Relaxed structures: Ti3WAl2C2

In Ti3WAl2C2, every Ti atom was replaced by Nb or Hf. Each began in the structure of Ti3WAl2C2, and the atoms and the lattice relaxed within its symmetry.

Ti3WAl2C2 (P3m1), relaxed in PBE (GPAW):
{"group": "P3m1", "cell": {"a": 3.043, "c": 13.679}, "sites": [["Al", "1a", 0, 0, 0.2505], ["Al", "1c", "2/3", "1/3", 0.7486], ["C", "1b", "1/3", "2/3", 0.4997], ["C", "1b", "1/3", "2/3", 0.9994], ["Ti", "1a", 0, 0, 0.9141], ["Ti", "1c", "2/3", "1/3", 0.0834], ["Ti", "1c", "2/3", "1/3", 0.4159], ["W", "1a", 0, 0, 0.5883]]}

Nb3WAl2C2 (P3m1), relaxed in PBE (GPAW):
{"group": "P3m1", "cell": {"a": 3.095, "c": 13.794}, "sites": [["Al", "1a", 0, 0, 0.2514], ["Al", "1c", "2/3", "1/3", 0.745], ["C", "1b", "1/3", "2/3", 0.5054], ["C", "1b", "1/3", "2/3", 0.9982], ["Nb", "1a", 0, 0, 0.9078], ["Nb", "1c", "2/3", "1/3", 0.0885], ["Nb", "1c", "2/3", "1/3", 0.4146], ["W", "1a", 0, 0, 0.589]]}

Hf3WAl2C2 (P3m1), relaxed in PBE (GPAW):
{"group": "P3m1", "cell": {"a": 3.209, "c": 14.139}, "sites": [["Al", "1a", 0, 0, 0.2534], ["Al", "1c", "2/3", "1/3", 0.7393], ["C", "1b", "1/3", "2/3", 0.5103], ["C", "1b", "1/3", "2/3", 0.9964], ["Hf", "1a", 0, 0, 0.9051], ["Hf", "1c", "2/3", "1/3", 0.0862], ["Hf", "1c", "2/3", "1/3", 0.4194], ["W", "1a", 0, 0, 0.5898]]}

Hf3WAl2C2 (P3m1), held on the lattice of Ti3WAl2C2, relaxed in PBEsol (our DFT code):
{"group": "P3m1", "cell": {"a": 3.015, "c": 13.573}, "sites": [["Al", "1a", 0, 0, 0.2527], ["Al", "1c", "2/3", "1/3", 0.7424], ["C", "1b", "1/3", "2/3", 0.5081], ["C", "1b", "1/3", "2/3", 0.9971], ["Hf", "1a", 0, 0, 0.9029], ["Hf", "1c", "2/3", "1/3", 0.0903], ["Hf", "1c", "2/3", "1/3", 0.414], ["W", "1a", 0, 0, 0.5926]]}

Hf3WAl2C2 (P3m1), held on the lattice of Ti3WAl2C2, relaxed in PBE (GPAW):
{"group": "P3m1", "cell": {"a": 3.043, "c": 13.678}, "sites": [["Al", "1a", 0, 0, 0.2528], ["Al", "1c", "2/3", "1/3", 0.7418], ["C", "1b", "1/3", "2/3", 0.5088], ["C", "1b", "1/3", "2/3", 0.997], ["Hf", "1a", 0, 0, 0.9024], ["Hf", "1c", "2/3", "1/3", 0.0905], ["Hf", "1c", "2/3", "1/3", 0.4139], ["W", "1a", 0, 0, 0.5928]]}

Hf3WAl2C2 (P3m1), held on the lattice of Ti3WAl2C2, relaxed in r2SCAN (our DFT code):
{"group": "P3m1", "cell": {"a": 3.028, "c": 13.652}, "sites": [["Al", "1a", 0, 0, 0.2527], ["Al", "1c", "2/3", "1/3", 0.7421], ["C", "1b", "1/3", "2/3", 0.5083], ["C", "1b", "1/3", "2/3", 0.9971], ["Hf", "1a", 0, 0, 0.9028], ["Hf", "1c", "2/3", "1/3", 0.0901], ["Hf", "1c", "2/3", "1/3", 0.414], ["W", "1a", 0, 0, 0.5929]]}
